Relaxed structures from a DFT study of As on Ga's site in ZnInGaO4 (R3m)

They can include metastable forms and reference structures, such as a clean host or a free molecule. Learned potentials proposed many of the starting structures, and made any amorphous part.

A periodic cell (AsGa8In9O36Zn9, charge +1, net moment 1 μB), relaxed in DD-RSH-CAM:
63
Lattice="-4.966 -8.6013 0 4.966 -8.6013 0 -1.6553 -4.7785 8.5883" pbc="T T T"
Zn -4.958 -8.603 0.001
O 0.027 -15.277 0.598
O -1.627 -12.417 0.591
O -3.305 -9.558 0.566
O 0.009 -9.582 0.591
O 3.313 -9.584 0.598
O -1.67 -6.678 0.606
O 1.661 -6.691 0.553
O -0.016 -3.813 0.606
O 1.657 -12.423 0.7
O 0.003 -17.201 2.504
Ga -0.04 -15.3 2.53
O -1.667 -14.344 2.511
O 1.667 -14.17 2.513
Ga -1.674 -12.455 2.531
As 1.661 -12.423 2.532
O 0.148 -11.55 2.513
O 3.176 -11.557 2.514
O -3.301 -11.476 2.509
Ga -3.3 -9.56 2.522
Ga 0.02 -9.521 2.53
Ga 3.301 -9.513 2.53
O -1.641 -8.601 2.51
O 1.66 -8.582 2.51
Ga -1.602 -6.701 2.539
Ga 1.662 -6.69 2.526
O 0.026 -5.746 2.515
Ga 0.039 -3.858 2.539
O 1.659 -12.423 4.343
O -1.649 -18.193 4.444
O 0.036 -15.274 4.444
O -3.304 -15.292 4.482
O -4.985 -12.41 4.459
O -1.62 -12.409 4.452
O -3.302 -9.559 4.465
O 0.007 -9.59 4.452
O -1.675 -6.676 4.458
In 0.01 -17.205 5.5
In -1.65 -14.333 5.524
In -3.302 -11.465 5.527
In -1.651 -8.605 5.527
In 1.658 -8.602 5.524
In 0.008 -5.736 5.548
In 1.662 -14.36 5.571
In -0.02 -11.453 5.579
In 3.338 -11.456 5.57
O -1.63 -16.257 6.569
O -3.3 -13.366 6.582
O 0.024 -13.373 6.569
O -4.952 -10.491 6.592
O -1.667 -10.502 6.595
O 1.665 -10.531 6.569
O -3.319 -7.662 6.592
O -0.004 -7.656 6.582
O -1.675 -4.763 6.58
Zn -1.682 -16.229 8.531
Zn -4.955 -10.546 8.55
Zn -3.307 -13.379 8.579
Zn 0.005 -13.379 8.571
Zn -1.655 -10.511 8.579
Zn 1.659 -10.514 8.571
Zn -3.274 -7.635 8.55
Zn 0.003 -7.646 8.579
